Orthorhombic Zr2NbCo2 from first principles

The starting structure is a calculated one from the Alexandria database (agm005934128).

We optimised the atoms and lattice with plane-wave PBEsol, keeping the symmetry. For comparison we relaxed it with the hybrid HSE06, the machine-learned potential PET-OMat-S and r2SCAN.

Computing times, on virtual CPUs of a shared AMD EPYC server
Method | k-points | One run
PBEsol | 11×11×11 | 49 s on 1 CPU
r2SCAN | 11×11×11 | 56 s on 1 CPU
HISS | 9×9×9 | 44 s on 8 CPUs
HSE06 | 9×9×9 | 43 s on 8 CPUs
PET-OMat-S | n/a | under 1 s on 1 CPU
PBEsol+DMFT (w2dynamics) | 10×10×10 | not given
One run is the wall time to compute the 5-atom cell from scratch, at fixed geometry with those k-points, plus any analysis of its bands, orbitals and charges, which differs between methods. DMFT's k-points and times are for primitive cells, which can have fewer atoms, and one run covers its bands and all the iterations of its loop.

The properties listed below are for a state with no moment on Co. HSE06 tends to make a metal's bands too wide and its moments too large, so a GGA is often nearer to measurement. The density of states is a broadened average over interpolated bands, and can be 20% or more from the value at the Fermi level itself.

{"space_group": "Immm (No. 71)", "abc_angstrom": [3.779, 5.297, 8.209], "angles": [90, 90, 90], "sites": [["Co", "4g", 0, 0.2717, 0], ["Zr", "4i", 0, 0, 0.2992], ["Nb", "2b", 0.5, 0, 0]]}

Property | PBEsol | HSE06 | PET-OMat-S | r2SCAN
Formation energy (eV/atom) | −0.269 | 0.019 | −0.246 | −0.160
Volume per atom (Å³) | 16.43 | 16.63 | 17.14 | 16.84
Bulk modulus (GPa) | 166 | 164 | 151 | 160
Density of states at E_F (states/eV per atom) | 0.91 | 0.60 | n/a | 0.85
Shear modulus (GPa) | 44 | 45 | 33 | 43
Debye temperature from elasticity (K) | 312 | 316 | 272 | 309
Highest phonon at Γ (cm⁻¹) | 254 | n/a | 236 | 247

It has no band gap in PBEsol, and the states at the Fermi level are mainly Zr d and Co d. It has none in HISS or HSE06 either. Dynamical mean-field theory (PBEsol+DMFT in w2dynamics; U = 7.3 eV and J = 0.88 eV on Co d; U = 3 eV and J = 0.48 eV on Nb d) describes the paramagnet at 600 K. Such results depend on U and J. The paramagnet is a Fermi liquid. It has a mass enhancement of 1.1 and no large unscreened d moment.

At 0 K, PBEsol finds no imaginary vibration at the zone centre.